Relaxed structures: Co2ZrSi2

In Co2ZrSi2, one Co atom in 10 was replaced by Mg or Mo. All runs used one cell of 25 atoms, in which the atoms and the lattice relaxed.

Co2ZrSi2 (I4/mmm), relaxed in SOGGA (VASP):
{"group": "I4/mmm", "cell": {"a": 3.694, "c": 9.569}, "sites": [["Co", "4d", 0, 0.5, 0.25], ["Si", "4e", 0, 0, 0.3779], ["Zr", "2a", 0, 0, 0]]}

Mg substituting for Co in Co2ZrSi2 (I4/mmm), 1 in 10, relaxed in r2SCAN (our DFT code):
{"group": "I-4", "cell": {"a": 8.383, "c": 9.711}, "sites": [["Co", "2d", 0, 0.5, 0.75], ["Co", "8g", 0.0983, 0.799, 0.254], ["Co", "8g", 0.1015, 0.7995, 0.7464], ["Mg", "2c", 0, 0.5, 0.25], ["Si", "4e", 0, 0, 0.377], ["Si", "8g", 0.0996, 0.2959, 0.8723], ["Si", "8g", 0.1053, 0.2861, 0.1135], ["Zr", "2a", 0, 0, 0], ["Zr", "8g", 0.0983, 0.3009, 0.5055]]}

Mg substituting for Co in Co2ZrSi2 (I4/mmm), 1 in 10, relaxed in PBEsol (our DFT code):
{"group": "I-4", "cell": {"a": 8.346, "c": 9.693}, "sites": [["Co", "2d", 0, 0.5, 0.75], ["Co", "8g", 0.0981, 0.7987, 0.2541], ["Co", "8g", 0.1016, 0.7996, 0.7461], ["Mg", "2c", 0, 0.5, 0.25], ["Si", "4e", 0, 0, 0.3776], ["Si", "8g", 0.0994, 0.2958, 0.8727], ["Si", "8g", 0.1054, 0.2859, 0.1129], ["Zr", "2a", 0, 0, 0], ["Zr", "8g", 0.0985, 0.3005, 0.5055]]}

Mg substituting for Co in Co2ZrSi2 (I4/mmm), 1 in 10, relaxed in SOGGA (VASP):
{"group": "I-4", "cell": {"a": 8.325, "c": 9.681}, "sites": [["Co", "2d", 0, 0.5, 0.75], ["Co", "8g", 0.0981, 0.7987, 0.254], ["Co", "8g", 0.1016, 0.7996, 0.7461], ["Mg", "2c", 0, 0.5, 0.25], ["Si", "4e", 0, 0, 0.3778], ["Si", "8g", 0.0993, 0.2958, 0.8729], ["Si", "8g", 0.1054, 0.2858, 0.1127], ["Zr", "2a", 0, 0, 0], ["Zr", "8g", 0.0984, 0.3006, 0.5055]]}

Mg substituting for Co in Co2ZrSi2 (I4/mmm), 1 in 10, relaxed in r2SCAN+rVV10 (our DFT code):
{"group": "I-4", "cell": {"a": 8.365, "c": 9.692}, "sites": [["Co", "2d", 0, 0.5, 0.75], ["Co", "8g", 0.0983, 0.799, 0.254], ["Co", "8g", 0.1015, 0.7995, 0.7463], ["Mg", "2c", 0, 0.5, 0.25], ["Si", "4e", 0, 0, 0.3771], ["Si", "8g", 0.0996, 0.2959, 0.8725], ["Si", "8g", 0.1052, 0.2862, 0.1134], ["Zr", "2a", 0, 0, 0], ["Zr", "8g", 0.0983, 0.3009, 0.5053]]}

Mg substituting for Co in Co2ZrSi2 (I4/mmm), 1 in 10, relaxed in HSE06 (our DFT code):
{"group": "I-4", "cell": {"a": 8.353, "c": 9.655}, "sites": [["Co", "2d", 0, 0.5, 0.75], ["Co", "8g", 0.0989, 0.7991, 0.2541], ["Co", "8g", 0.1018, 0.7994, 0.7461], ["Mg", "2c", 0, 0.5, 0.25], ["Si", "4e", 0, 0, 0.3755], ["Si", "8g", 0.0993, 0.2957, 0.8713], ["Si", "8g", 0.1052, 0.2855, 0.1141], ["Zr", "2a", 0, 0, 0], ["Zr", "8g", 0.0985, 0.3007, 0.5056]]}

Mg substituting for Co in Co2ZrSi2 (I4/mmm), 1 in 10, relaxed in HISS (our DFT code):
{"group": "I-4", "cell": {"a": 8.336, "c": 9.564}, "sites": [["Co", "2d", 0, 0.5, 0.75], ["Co", "8g", 0.0991, 0.799, 0.2541], ["Co", "8g", 0.1019, 0.7993, 0.746], ["Mg", "2c", 0, 0.5, 0.25], ["Si", "4e", 0, 0, 0.3744], ["Si", "8g", 0.0993, 0.2956, 0.8704], ["Si", "8g", 0.1051, 0.2854, 0.1147], ["Zr", "2a", 0, 0, 0], ["Zr", "8g", 0.0985, 0.3005, 0.5057]]}

Mo substituting for Co in Co2ZrSi2 (I4/mmm), 1 in 10, relaxed in r2SCAN (our DFT code):
{"group": "I-4", "cell": {"a": 8.402, "c": 9.69}, "sites": [["Co", "2d", 0, 0.5, 0.75], ["Co", "8g", 0.1001, 0.8017, 0.2526], ["Co", "8g", 0.1011, 0.8, 0.7475], ["Mo", "2c", 0, 0.5, 0.25], ["Si", "4e", 0, 0, 0.3777], ["Si", "8g", 0.099, 0.2973, 0.8722], ["Si", "8g", 0.1041, 0.2883, 0.115], ["Zr", "2a", 0, 0, 0], ["Zr", "8g", 0.0977, 0.3021, 0.5041]]}

Mo substituting for Co in Co2ZrSi2 (I4/mmm), 1 in 10, relaxed in PBEsol (our DFT code):
{"group": "I-4", "cell": {"a": 8.34, "c": 9.712}, "sites": [["Co", "2d", 0, 0.5, 0.75], ["Co", "8g", 0.0988, 0.7992, 0.2526], ["Co", "8g", 0.1015, 0.8007, 0.7475], ["Mo", "2c", 0, 0.5, 0.25], ["Si", "4e", 0, 0, 0.3785], ["Si", "8g", 0.0991, 0.2968, 0.872], ["Si", "8g", 0.1047, 0.2879, 0.1125], ["Zr", "2a", 0, 0, 0], ["Zr", "8g", 0.0972, 0.3025, 0.5045]]}

Mo substituting for Co in Co2ZrSi2 (I4/mmm), 1 in 10, relaxed in SOGGA (VASP):
{"group": "I-4", "cell": {"a": 8.314, "c": 9.708}, "sites": [["Co", "2d", 0, 0.5, 0.75], ["Co", "8g", 0.0985, 0.7986, 0.2527], ["Co", "8g", 0.1017, 0.801, 0.7475], ["Mo", "2c", 0, 0.5, 0.25], ["Si", "4e", 0, 0, 0.3788], ["Si", "8g", 0.0992, 0.2966, 0.872], ["Si", "8g", 0.1048, 0.2878, 0.1119], ["Zr", "2a", 0, 0, 0], ["Zr", "8g", 0.097, 0.3026, 0.5045]]}

Mo substituting for Co in Co2ZrSi2 (I4/mmm), 1 in 10, relaxed in r2SCAN+rVV10 (our DFT code):
{"group": "I-4", "cell": {"a": 8.379, "c": 9.679}, "sites": [["Co", "2d", 0, 0.5, 0.75], ["Co", "8g", 0.0999, 0.8013, 0.2526], ["Co", "8g", 0.1012, 0.8002, 0.7475], ["Mo", "2c", 0, 0.5, 0.25], ["Si", "4e", 0, 0, 0.3779], ["Si", "8g", 0.099, 0.2972, 0.8722], ["Si", "8g", 0.1043, 0.2882, 0.1145], ["Zr", "2a", 0, 0, 0], ["Zr", "8g", 0.0976, 0.3021, 0.5042]]}

Mo substituting for Co in Co2ZrSi2 (I4/mmm), 1 in 10, relaxed in HSE06 (our DFT code):
{"group": "I-4", "cell": {"a": 8.437, "c": 9.513}, "sites": [["Co", "2d", 0, 0.5, 0.75], ["Co", "8g", 0.0998, 0.7981, 0.7463], ["Co", "8g", 0.1029, 0.8065, 0.2531], ["Mo", "2c", 0, 0.5, 0.25], ["Si", "4e", 0, 0, 0.3754], ["Si", "8g", 0.0982, 0.2984, 0.8728], ["Si", "8g", 0.103, 0.2885, 0.1221], ["Zr", "2a", 0, 0, 0], ["Zr", "8g", 0.0997, 0.3022, 0.5007]]}

Mo substituting for Co in Co2ZrSi2 (I4/mmm), 1 in 10, relaxed in HISS (our DFT code):
{"group": "I-4", "cell": {"a": 8.431, "c": 9.407}, "sites": [["Co", "2d", 0, 0.5, 0.75], ["Co", "8g", 0.0998, 0.798, 0.7461], ["Co", "8g", 0.1032, 0.807, 0.2535], ["Mo", "2c", 0, 0.5, 0.25], ["Si", "4e", 0, 0, 0.3741], ["Si", "8g", 0.0981, 0.2981, 0.8716], ["Si", "8g", 0.1026, 0.2887, 0.1237], ["Zr", "2a", 0, 0, 0], ["Zr", "8g", 0.0999, 0.3022, 0.5003]]}
